Relaxed structures: WAl4

In WAl4, one Al atom in 24 (site 7 of 7) was replaced by Si or Cd. All runs used one cell of 30 atoms, in which the atoms and the lattice relaxed.

WAl4 (P1), relaxed in PBE (VASP):
30
Lattice="4.3251 5.1963 0.0001 6.1598 -5.2006 0.0011 -0.4597 2.5999 -8.9105" pbc="T T T"
Al 3.456 0.825 -7.538
Al 8.699 0.823 -7.537
Al 0.839 1.634 -6.801
Al 6.082 1.631 -6.8
Al 4.522 -1.66 -6.707
Al 3.605 3.538 -6.707
W 7.13 -0.889 -6.474
W 6.213 4.309 -6.475
Al 2.883 0.961 -4.72
Al 8.125 0.959 -4.719
Al 6.056 -2.48 -4.455
Al 5.598 0.119 -4.454
Al 5.138 2.718 -4.455
Al 4.68 5.317 -4.454
Al 3.342 -1.638 -4.189
Al 2.424 3.561 -4.19
W 1.429 1.712 -2.435
W 6.672 1.71 -2.434
Al 4.064 0.937 -2.203
Al 9.306 0.935 -2.202
Al 6.542 -0.968 -2.108
Al 5.625 4.23 -2.109
Al 3.918 -1.775 -1.373
Al 3 3.423 -1.374
Al 6.495 -2.578 0.001
W 5.213 -0.05 0.001
Al 2.553 0.759 0
Al 7.796 0.757 0.001
Al 5.578 2.62 0.001
W 4.295 5.149 0

Si substituting for Al (site 7 of 7) in WAl4 (P1), 1 in 24, relaxed in PBE (VASP):
30
Lattice="4.3134 5.1806 -0.0037 6.1483 -5.189 -0.0192 -0.4392 2.5824 -8.9037" pbc="T T T"
W 4.75 2.522 -8.909
Al 2.093 3.319 -8.906
W 3.839 7.705 -8.895
Al 8.687 0.788 -7.552
Al 3.461 0.807 -7.536
Al 0.844 1.596 -6.799
Al 6.078 1.601 -6.807
Al 4.52 -1.669 -6.728
Al 3.615 3.503 -6.7
W 6.221 4.282 -6.473
W 7.123 -0.918 -6.448
Al 2.913 0.948 -4.729
Al 8.127 0.964 -4.721
Si 6.145 -2.445 -4.513
Al 5.597 0.106 -4.457
Al 5.163 2.716 -4.467
Al 4.678 5.324 -4.472
Al 3.399 -1.649 -4.173
Al 2.479 3.558 -4.187
W 1.397 1.739 -2.501
W 6.664 1.701 -2.461
Al 4.048 0.942 -2.206
Al 9.283 0.939 -2.203
Al 6.51 -0.962 -2.124
Al 5.597 4.233 -2.123
Al 3.882 -1.767 -1.365
Al 2.973 3.41 -1.373
Al 6.458 -2.585 -0.026
Al 7.762 0.74 -0.019
Al 5.555 2.603 -0.019

Cd substituting for Al (site 7 of 7) in WAl4 (P1), 1 in 24, relaxed in PBE (VASP):
30
Lattice="4.341 5.2138 0.0003 6.202 -5.2342 0.0326 -0.4933 2.6348 -8.9371" pbc="T T T"
Al 6.07 0.045 -8.908
Al 2.097 3.419 -8.917
Al 5.11 5.254 -8.925
Al 3.438 0.879 -7.559
Al 8.722 0.879 -7.522
Al 4.535 -1.586 -6.756
Al 0.84 1.679 -6.83
Al 6.092 1.666 -6.8
Al 3.614 3.618 -6.741
W 7.169 -0.853 -6.497
W 6.228 4.356 -6.479
Al 8.094 0.871 -4.66
Al 2.902 0.954 -4.705
Al 5.589 0.142 -4.454
Al 5.095 2.719 -4.455
Cd 5.907 -2.529 -4.383
Al 4.728 5.32 -4.445
Al 3.239 -1.65 -4.238
Al 2.397 3.534 -4.214
W 1.484 1.675 -2.379
W 6.709 1.721 -2.433
Al 4.101 0.93 -2.185
Al 9.36 0.888 -2.179
Al 6.634 -0.97 -2.074
Al 5.672 4.228 -2.099
Al 3.971 -1.791 -1.379
Al 3.038 3.425 -1.375
W 5.26 -0.056 0.008
Al 7.838 0.757 0.021
W 4.324 5.174 -0.017
